Crystal record: VWCr4 (Pmma)

VWCr4 was modelled from WCr2 (Fd-3m) by making a 2 + 2 superlattice of W and Mo (001) planes, then replacing Mo by V.

How was it computed?
The geometry is from PBEsol (VASP, 500 eV cutoff) under symmetry constraints. Values from the machine-learned potential PET-OMat-S follow a separate relaxation.

Computing times, on virtual CPUs of a shared AMD EPYC server
Method | k-points | One run
PBEsol (VASP) | 7×7×5 | 2.5 min on 6 CPUs
r2SCAN (VASP) | 7×7×5 | 9.5 min on 2 CPUs
PET-OMat-S | n/a | under 1 s on 1 CPU
One run is the wall time to compute the 12-atom cell from scratch, at fixed geometry with those k-points, plus any analysis of its bands, orbitals and charges, which differs between methods.

The properties listed below are for a state with no moment on Cr. The density of states is a broadened average over interpolated bands, and can be 20% or more from the value at the Fermi level itself.

Where are the atoms?
The crystal is orthorhombic (Pmma). Its primitive cell in fractional coordinates:
a, b, c = 4.723, 4.729, 6.675 Å; α, β, γ = 90°, 90°, 90°
Cr 0.7528 0 0.1282
Cr 0.2472 0.5 0.6218
Cr 0.5 0.75 0.375
Cr 0 0.25 0.875
Cr 0.2472 0 0.1282
Cr 0.7528 0.5 0.6218
Cr 0.5 0.25 0.375
Cr 0 0.75 0.875
V 0 0.5 0.2525
V 0 0 0.4975
W 0.5 0 0.7474
W 0.5 0.5 0.0026

What does the calculation predict?
Method | Formation energy (eV/atom) | Volume per atom (Å³) | Bulk modulus (GPa) | Density of states within 0.4 eV of E_F (states/eV per atom)
PBEsol | 0.056 | 12.42 | n/a | 1.30
PET-OMat-S | 0.058 | 12.84 | 228 | n/a

It has no band gap in PBEsol, and the states at the Fermi level are mainly Cr d and V d.

What is known of its stability?
At 0 K, PET-OMat-S finds no imaginary vibration in a supercell of 48 atoms. In PBEsol it is unstable against its elements.